PrMgPO (R-3m)

PrMgPO was derived from NdZnPO (R-3m) by replacing Zn by Mg, then replacing Nd by Pr.

VASP relaxed the cell in PBEsol, with PBE PAW potentials (O, Mg, P, Pr), a 520 eV cutoff, Gaussian smearing of 0.1 eV. That geometry also served for r2SCAN (VASP). A copy was also relaxed with the machine-learned potential MACE-MPA-0.

Computing times, on virtual CPUs of a shared AMD EPYC server
Method | k-points | One run
PBEsol (VASP) | 11×11×11 | 4.8 min on 16 CPUs
r2SCAN (VASP) | 11×11×11 | 39 min on 16 CPUs
MACE-MPA-0 | n/a | under 1 s on 1 CPU
One run is the wall time to compute the 8-atom cell from scratch, at fixed geometry with those k-points, plus any analysis of its bands, orbitals and charges, which differs between methods.

The formation energy's elemental references include orthorhombic P. PBEsol: Without U the 4f levels lie too near the Fermi level. r2SCAN: Without U the 4f levels lie too near the Fermi level. The density of states is a broadened average over interpolated bands, and can be 20% or more from the value at the Fermi level itself. The spins were started parallel, and another order may lie lower.

data_PrMgPO
_symmetry_space_group_name_H-M 'R-3m'
_symmetry_Int_Tables_number 166
_cell_length_a 4.05
_cell_length_b 4.05
_cell_length_c 30.901
_cell_angle_alpha 90
_cell_angle_beta 90
_cell_angle_gamma 120
loop_
_atom_site_label
_atom_site_fract_x
_atom_site_fract_y
_atom_site_fract_z
O1 0 0 0.1947
P1 0 0 0.39
Mg1 0 0 0.303
Pr1 0 0 0.1205

At 0 K, MACE-MPA-0 finds no imaginary vibration in a supercell of 32 atoms.

Property | Method and value
Band gap (eV) | PBEsol gives 0.00, r2SCAN gives 0.24
Formation energy (eV/atom) | PBEsol gives −1.990, MACE-MPA-0 gives −2.011
Spin moment per atom (μB) | PBEsol gives 0.50, r2SCAN gives 0.50
Volume per atom (Å³) | PBEsol gives 18.29, MACE-MPA-0 gives 19.36
Bulk modulus (GPa) | MACE-MPA-0 gives 92
Density of states at E_F (states/eV per atom) | PBEsol gives 1.70

It has no band gap in PBEsol, and the states at the Fermi level are mainly Pr f.